Crystal record: Ba3Ni4Sn8 (C2/m)

The starting structure is that of Li4Ba3Sn8 (C2/m), with Li replaced by Ni.

VASP relaxed the atoms and the lattice in PBE, with PBE PAW potentials (Ni_pv, Sn_d, Ba_sv_GW), a 520 eV cutoff, Gaussian smearing of 0.1 eV and 4×4×4 k-points along the computed cell's own vectors. The spins are collinear and spin–orbit coupling is left out, so no moment has an orbital part. An atom's moment is the part within a sphere round it, so the atoms' moments needn't add up to the cell's.

Computing times, on virtual CPUs of a shared server
Method | k-points | Work | Runs | Total CPU time
PBE (VASP) | 4×4×4 | 1 cell of 15 atoms, relaxed | 5 | 6 h
A total includes any relaxation, mostly from another method's geometry, and further runs for band edges, spin states, other properties or references, whose cells and meshes can differ.

The PBE formation energy is against the pure elements, each relaxed by the same method, and has no fitted corrections. In a test on known compounds, such values lay typically 0.05 eV per atom from measured enthalpies, and over 0.18 in one case of ten. It doesn't show whether the crystal is stable against other compounds.

The crystal is monoclinic (C2/m). Its 15-atom cell in POSCAR format:
Ba3Ni4Sn8
1.0
8.7784 -3.3443 0.0496
8.7784 3.3443 0.0496
-0.895 0 6.3953
Ni Sn Ba
4 8 3
Direct
0.789 0.789 0.8471
0.211 0.211 0.1529
0.7968 0.2032 0.5
0.2032 0.7968 0.5
0.4226 0.9199 0.8463
0.5774 0.0801 0.1537
0.9199 0.4226 0.8463
0.1232 0.1232 0.4502
0.8768 0.8768 0.5498
0.4767 0.4767 0.2295
0.5233 0.5233 0.7705
0.0801 0.5774 0.1537
0.3271 0.3271 0.6509
0 0 0
0.6729 0.6729 0.3491

Spin moments in μB, in the same order of atoms:
PBE: 0.00 0.00 0.00 0.00 0.00 0.00 0.00 0.00 0.00 0.00 0.00 0.00 0.00 0.00 0.00

Property | Method and value
Net spin moment of the 15-atom cell | PBE gives 0.00 μB
Formation energy | PBE gives −0.423 eV/atom
Volume | PBE gives 25.05 Å³ per atom

In PBE the state given has no atom with a moment of 0.1 μB or more, and no gap or one of under 0.1 eV. Its spins started with sizes of 1.5 μB on Ni. The crystal was first relaxed from a start with parallel spins, and two other patterns of signs were then tried at that geometry. Both ended with much the same moments as the first. An order that wasn't tried may lie lower. The relaxation kept the symmetry of the atoms and their starting spins. Any distortions of under 0.02 Å were then averaged out.